Relaxed structures: PtCu

In PtCu, one Pt atom in 16 was replaced by In, Sn or Pb. All runs used one cell of 32 atoms, in which the atoms and the lattice relaxed.

PtCu (R-3m), relaxed in r2SCAN+rVV10:
{"group": "R-3m", "cell": {"a": 2.714, "c": 12.648}, "sites": [["Cu", "3b", 0, 0, 0.5], ["Pt", "3a", 0, 0, 0]]}

In substituting for Pt in PtCu (R-3m), 1 in 16, relaxed in r2SCAN:
{"group": "R-3m", "cell": {"a": 10.942, "c": 12.745}, "sites": [["Cu", "3b", 0, 0, 0.5], ["Cu", "9d", 0, 0.5, 0.5], ["Cu", "18g", 0, 0.2487, 0.5], ["Cu", "18h", 0.0856, 0.1712, 0.1687], ["In", "3a", 0, 0, 0], ["Pt", "9e", 0, 0.5, 0], ["Pt", "18f", 0, 0.2518, 0], ["Pt", "18h", 0.0832, 0.1664, 0.6668]]}

In substituting for Pt in PtCu (R-3m), 1 in 16, relaxed in PBEsol:
{"group": "R-3m", "cell": {"a": 10.868, "c": 12.717}, "sites": [["Cu", "3b", 0, 0, 0.5], ["Cu", "9d", 0, 0.5, 0.5], ["Cu", "18g", 0, 0.2485, 0.5], ["Cu", "18h", 0.0856, 0.1713, 0.1685], ["In", "3a", 0, 0, 0], ["Pt", "9e", 0, 0.5, 0], ["Pt", "18f", 0, 0.2521, 0], ["Pt", "18h", 0.0832, 0.1664, 0.6669]]}

In substituting for Pt in PtCu (R-3m), 1 in 16, relaxed in r2SCAN+rVV10:
{"group": "R-3m", "cell": {"a": 10.898, "c": 12.692}, "sites": [["Cu", "3b", 0, 0, 0.5], ["Cu", "9d", 0, 0.5, 0.5], ["Cu", "18g", 0, 0.2487, 0.5], ["Cu", "18h", 0.0855, 0.171, 0.1686], ["In", "3a", 0, 0, 0], ["Pt", "9e", 0, 0.5, 0], ["Pt", "18f", 0, 0.2518, 0], ["Pt", "18h", 0.0832, 0.1664, 0.6668]]}

In substituting for Pt in PtCu (R-3m), 1 in 16, relaxed in HSE06:
{"group": "R-3m", "cell": {"a": 10.897, "c": 12.977}, "sites": [["Cu", "3b", 0, 0, 0.5], ["Cu", "9d", 0, 0.5, 0.5], ["Cu", "18g", 0, 0.2484, 0.5], ["Cu", "18h", 0.0857, 0.1715, 0.1689], ["In", "3a", 0, 0, 0], ["Pt", "9e", 0, 0.5, 0], ["Pt", "18f", 0, 0.2524, 0], ["Pt", "18h", 0.0833, 0.1665, 0.6668]]}

Sn substituting for Pt in PtCu (R-3m), 1 in 16, relaxed in r2SCAN:
{"group": "R-3m", "cell": {"a": 10.944, "c": 12.75}, "sites": [["Cu", "3b", 0, 0, 0.5], ["Cu", "9d", 0, 0.5, 0.5], ["Cu", "18g", 0, 0.2491, 0.5], ["Cu", "18h", 0.085, 0.17, 0.1692], ["Pt", "9e", 0, 0.5, 0], ["Pt", "18f", 0, 0.2514, 0], ["Pt", "18h", 0.0832, 0.1664, 0.6661], ["Sn", "3a", 0, 0, 0]]}

Sn substituting for Pt in PtCu (R-3m), 1 in 16, relaxed in PBEsol:
{"group": "R-3m", "cell": {"a": 10.872, "c": 12.722}, "sites": [["Cu", "3b", 0, 0, 0.5], ["Cu", "9d", 0, 0.5, 0.5], ["Cu", "18g", 0, 0.2488, 0.5], ["Cu", "18h", 0.0851, 0.1702, 0.169], ["Pt", "9e", 0, 0.5, 0], ["Pt", "18f", 0, 0.2517, 0], ["Pt", "18h", 0.0832, 0.1663, 0.6663], ["Sn", "3a", 0, 0, 0]]}

Sn substituting for Pt in PtCu (R-3m), 1 in 16, relaxed in r2SCAN+rVV10:
{"group": "R-3m", "cell": {"a": 10.902, "c": 12.696}, "sites": [["Cu", "3b", 0, 0, 0.5], ["Cu", "9d", 0, 0.5, 0.5], ["Cu", "18g", 0, 0.2491, 0.5], ["Cu", "18h", 0.0849, 0.1698, 0.1691], ["Pt", "9e", 0, 0.5, 0], ["Pt", "18f", 0, 0.2514, 0], ["Pt", "18h", 0.0832, 0.1664, 0.6662], ["Sn", "3a", 0, 0, 0]]}

Sn substituting for Pt in PtCu (R-3m), 1 in 16, relaxed in HSE06:
{"group": "R-3m", "cell": {"a": 10.894, "c": 12.991}, "sites": [["Cu", "3b", 0, 0, 0.5], ["Cu", "9d", 0, 0.5, 0.5], ["Cu", "18g", 0, 0.2486, 0.5], ["Cu", "18h", 0.085, 0.1701, 0.1695], ["Pt", "9e", 0, 0.5, 0], ["Pt", "18f", 0, 0.2519, 0], ["Pt", "18h", 0.0832, 0.1664, 0.6662], ["Sn", "3a", 0, 0, 0]]}

Pb substituting for Pt in PtCu (R-3m), 1 in 16, relaxed in r2SCAN:
{"group": "R-3m", "cell": {"a": 10.985, "c": 12.756}, "sites": [["Cu", "3b", 0, 0, 0.5], ["Cu", "9d", 0, 0.5, 0.5], ["Cu", "18g", 0, 0.2469, 0.5], ["Cu", "18h", 0.0878, 0.1755, 0.1693], ["Pb", "3a", 0, 0, 0], ["Pt", "9e", 0, 0.5, 0], ["Pt", "18f", 0, 0.2543, 0], ["Pt", "18h", 0.0828, 0.1655, 0.6673]]}

Pb substituting for Pt in PtCu (R-3m), 1 in 16, relaxed in PBEsol:
{"group": "R-3m", "cell": {"a": 10.907, "c": 12.733}, "sites": [["Cu", "3b", 0, 0, 0.5], ["Cu", "9d", 0, 0.5, 0.5], ["Cu", "18g", 0, 0.247, 0.5], ["Cu", "18h", 0.0875, 0.1749, 0.1692], ["Pb", "3a", 0, 0, 0], ["Pt", "9e", 0, 0.5, 0], ["Pt", "18f", 0, 0.2544, 0], ["Pt", "18h", 0.0828, 0.1656, 0.6672]]}

Pb substituting for Pt in PtCu (R-3m), 1 in 16, relaxed in r2SCAN+rVV10:
{"group": "R-3m", "cell": {"a": 10.94, "c": 12.703}, "sites": [["Cu", "3b", 0, 0, 0.5], ["Cu", "9d", 0, 0.5, 0.5], ["Cu", "18g", 0, 0.247, 0.5], ["Cu", "18h", 0.0875, 0.175, 0.1692], ["Pb", "3a", 0, 0, 0], ["Pt", "9e", 0, 0.5, 0], ["Pt", "18f", 0, 0.2542, 0], ["Pt", "18h", 0.0828, 0.1655, 0.6673]]}

Pb substituting for Pt in PtCu (R-3m), 1 in 16, relaxed in HSE06:
{"group": "R-3m", "cell": {"a": 10.921, "c": 13.022}, "sites": [["Cu", "3b", 0, 0, 0.5], ["Cu", "9d", 0, 0.5, 0.5], ["Cu", "18g", 0, 0.2473, 0.5], ["Cu", "18h", 0.0868, 0.1737, 0.1701], ["Pb", "3a", 0, 0, 0], ["Pt", "9e", 0, 0.5, 0], ["Pt", "18f", 0, 0.2545, 0], ["Pt", "18h", 0.0828, 0.1657, 0.6667]]}
